Tetragonal PbHg3SeTe3 from first principles

This crystal was derived from CdHg3SeTe3 (P4/mmm; itself made from HgTe by substitution) by replacing Cd by Pb.

Method
PBEsol: plane-wave DFT (Quantum ESPRESSO), gave the structure
MACE-MPA-0: machine-learned potential, relaxed for itself

Computing times, on virtual CPUs of a shared server
Method | k-points | One run
PBEsol (Quantum ESPRESSO) | 6×6×6 | 1.9 min on 6 CPUs
MACE-MPA-0 | n/a | under 1 s on 1 CPU
One run is the wall time to compute the 8-atom cell from scratch, at fixed geometry with those k-points, plus any analysis of its bands, orbitals and charges, which differs between methods.

A machine-learned potential finds that this structure, once disturbed, distorts and gains at least 79 meV per atom. The density of states is a broadened average over interpolated bands, and can be 20% or more from the value at the Fermi level itself.

Structure
The crystal is tetragonal (P4/mmm). Its primitive cell in POSCAR format:
PbHg3SeTe3
1.0
6.0959 0 0
0 6.0959 0
0 0 5.9398
Se Pb Te Hg
1 1 3 3
Direct
0 0 0
0 0 0.5
0.5 0 0.5
0.5 0.5 0
0 0.5 0.5
0 0.5 0
0.5 0 0
0.5 0.5 0.5

Properties
Property | PBEsol | MACE-MPA-0
Formation energy (eV/atom) | −0.112 | −0.126
Volume per atom (Å³) | 27.59 | 30.11
Bulk modulus (GPa) | n/a | 37
Density of states at E_F (states/eV per atom) | 0.48 | n/a

It has no band gap in PBEsol. With 8×8×8 k-points in place of 6×6×6, PBEsol gives a density of states at E_F of 0.44 states/eV per atom.

Stability
At 0 K, MACE-MPA-0 finds it unstable, with imaginary vibration at the zone centre (down to 42i cm⁻¹).